Relaxed structures: InGaP2

In InGaP2, every P atom was replaced by N, As or Sb. Each began in the structure of InGaP2, and the atoms and the lattice relaxed within its symmetry.

InGaN2 (Pmn21), relaxed in r2SCAN:
{"group": "Pmn2_1", "cell": {"a": 3.339, "b": 6.762, "c": 4.726}, "sites": [["Ga", "2a", 0, 0.6156, 0.9964], ["In", "2a", 0, 0.1367, 0.9982], ["N", "2a", 0, 0.395, 0.7258], ["N", "2a", 0, 0.8584, 0.7797]]}

InGaN2 (Pmn21), relaxed in PBEsol:
{"group": "Pmn2_1", "cell": {"a": 3.335, "b": 6.75, "c": 4.723}, "sites": [["Ga", "2a", 0, 0.6157, 0.9968], ["In", "2a", 0, 0.1364, 0.998], ["N", "2a", 0, 0.3946, 0.7261], ["N", "2a", 0, 0.8586, 0.779]]}

InGaAs2 (Pmn21), relaxed in r2SCAN:
{"group": "Pmn2_1", "cell": {"a": 4.156, "b": 8.349, "c": 5.875}, "sites": [["As", "2a", 0, 0.3881, 0.7317], ["As", "2a", 0, 0.863, 0.7705], ["Ga", "2a", 0, 0.6167, 0.9972], ["In", "2a", 0, 0.134, 0.0006]]}

InGaSb2 (Pmn21), relaxed in r2SCAN:
{"group": "Pmn2_1", "cell": {"a": 4.484, "b": 8.992, "c": 6.326}, "sites": [["Ga", "2a", 0, 0.6171, 0.998], ["In", "2a", 0, 0.1328, 0.0004], ["Sb", "2a", 0, 0.3865, 0.7336], ["Sb", "2a", 0, 0.864, 0.7679]]}

InGaSb2 (Pmn21), relaxed in PBEsol:
{"group": "Pmn2_1", "cell": {"a": 4.462, "b": 8.963, "c": 6.299}, "sites": [["Ga", "2a", 0, 0.6172, 0.9982], ["In", "2a", 0, 0.1329, 0.9997], ["Sb", "2a", 0, 0.3865, 0.734], ["Sb", "2a", 0, 0.8642, 0.7681]]}

InGaAs2 (Pmn21), held on the lattice of InGaP2, relaxed in r2SCAN:
{"group": "Pmn2_1", "cell": {"a": 4.005, "b": 8.053, "c": 5.671}, "sites": [["As", "2a", 0, 0.3901, 0.7303], ["As", "2a", 0, 0.8634, 0.7723], ["Ga", "2a", 0, 0.6169, 0.9989], ["In", "2a", 0, 0.1359, 0.9985]]}

InGaAs2 (Pmn21), held on the lattice of InGaP2, relaxed in PBEsol:
{"group": "Pmn2_1", "cell": {"a": 3.992, "b": 8.022, "c": 5.648}, "sites": [["As", "2a", 0, 0.3912, 0.7299], ["As", "2a", 0, 0.8649, 0.7724], ["Ga", "2a", 0, 0.6182, 0.9991], ["In", "2a", 0, 0.1375, 0.9986]]}
